Relaxed structures: Si2N2O

Biaxial strain was applied to Si2N2O in the (001) plane. Positive strain is tensile. The atoms and the rest of the lattice relaxed, so that the only stress is the imposed one.

Si2N2O (Cmc21), relaxed in mBEEF (VASP):
{"group": "Cmc2_1", "cell": {"a": 8.863, "b": 5.497, "c": 4.854}, "sites": [["N", "8b", 0.2202, 0.1233, 0.1567], ["O", "4a", 0, 0.2058, 0.547], ["Si", "8b", 0.1774, 0.1499, 0.5003]]}

Si2N2O (Cmc21), +1.5% biaxial strain in the (001) plane, relaxed in r2SCAN (VASP):
{"group": "Cmc2_1", "cell": {"a": 9.021, "b": 5.584, "c": 4.834}, "sites": [["N", "8b", 0.2222, 0.1231, 0.1559], ["O", "4a", 0, 0.1971, 0.5471], ["Si", "8b", 0.1771, 0.1489, 0.5012]]}

Si2N2O (Cmc21), +1.5% biaxial strain in the (001) plane, relaxed in PBEsol (VASP):
{"group": "Cmc2_1", "cell": {"a": 9.065, "b": 5.604, "c": 4.844}, "sites": [["N", "8b", 0.2223, 0.1229, 0.8446], ["O", "4a", 0, 0.1977, 0.4519], ["Si", "8b", 0.177, 0.149, 0.4989]]}

Si2N2O (Cmc21), +1.5% biaxial strain in the (001) plane, relaxed in mBEEF (VASP):
{"group": "Cmc2_1", "cell": {"a": 8.996, "b": 5.58, "c": 4.829}, "sites": [["N", "8b", 0.2233, 0.1226, 0.1569], ["O", "4a", 0, 0.1944, 0.5442], ["Si", "8b", 0.1774, 0.1485, 0.5015]]}

Si2N2O (Cmc21), +3% biaxial strain in the (001) plane, relaxed in r2SCAN (VASP):
{"group": "Cmc2_1", "cell": {"a": 9.155, "b": 5.667, "c": 4.806}, "sites": [["N", "8b", 0.2242, 0.1226, 0.8444], ["O", "4a", 0, 0.1884, 0.4547], ["Si", "8b", 0.1768, 0.1479, 0.4977]]}

Si2N2O (Cmc21), +3% biaxial strain in the (001) plane, relaxed in mBEEF (VASP):
{"group": "Cmc2_1", "cell": {"a": 9.129, "b": 5.662, "c": 4.799}, "sites": [["N", "8b", 0.2249, 0.1223, 0.1564], ["O", "4a", 0, 0.1868, 0.5431], ["Si", "8b", 0.177, 0.1477, 0.5026]]}

Si2N2O (Cmc21), +4.5% biaxial strain in the (001) plane, relaxed in r2SCAN (VASP):
{"group": "Cmc2_1", "cell": {"a": 9.288, "b": 5.749, "c": 4.775}, "sites": [["N", "8b", 0.2252, 0.1225, 0.1549], ["O", "4a", 0, 0.1825, 0.5446], ["Si", "8b", 0.1764, 0.1474, 0.5034]]}

Si2N2O (Cmc21), +4.5% biaxial strain in the (001) plane, relaxed in PBEsol (VASP):
{"group": "Cmc2_1", "cell": {"a": 9.333, "b": 5.769, "c": 4.779}, "sites": [["N", "8b", 0.2252, 0.1223, 0.1542], ["O", "4a", 0, 0.183, 0.5455], ["Si", "8b", 0.1762, 0.1476, 0.5036]]}

Si2N2O (Cmc21), +4.5% biaxial strain in the (001) plane, relaxed in mBEEF (VASP):
{"group": "Cmc2_1", "cell": {"a": 9.262, "b": 5.745, "c": 4.768}, "sites": [["N", "8b", 0.2257, 0.1222, 0.8444], ["O", "4a", 0, 0.1815, 0.4571], ["Si", "8b", 0.1765, 0.1473, 0.4965]]}

Si2N2O (Cmc21), +4.5% biaxial strain in the (001) plane, other dimensions held, relaxed in r2SCAN (VASP):
{"group": "Cmc2_1", "cell": {"a": 9.288, "b": 5.749, "c": 4.856}, "sites": [["N", "8b", 0.2266, 0.1223, 0.1578], ["O", "4a", 0, 0.1791, 0.5396], ["Si", "8b", 0.1771, 0.1463, 0.5029]]}

Si2N2O (Cmc21), +4.5% biaxial strain in the (001) plane, other dimensions held, relaxed in PBEsol (VASP):
{"group": "Cmc2_1", "cell": {"a": 9.333, "b": 5.769, "c": 4.868}, "sites": [["N", "8b", 0.2269, 0.1221, 0.1576], ["O", "4a", 0, 0.179, 0.5398], ["Si", "8b", 0.177, 0.1463, 0.503]]}

Si2N2O (Cmc21), +4.5% biaxial strain in the (001) plane, other dimensions held, relaxed in mBEEF (VASP):
{"group": "Cmc2_1", "cell": {"a": 9.262, "b": 5.745, "c": 4.854}, "sites": [["N", "8b", 0.2271, 0.122, 0.8414], ["O", "4a", 0, 0.1781, 0.4622], ["Si", "8b", 0.1772, 0.1461, 0.4969]]}
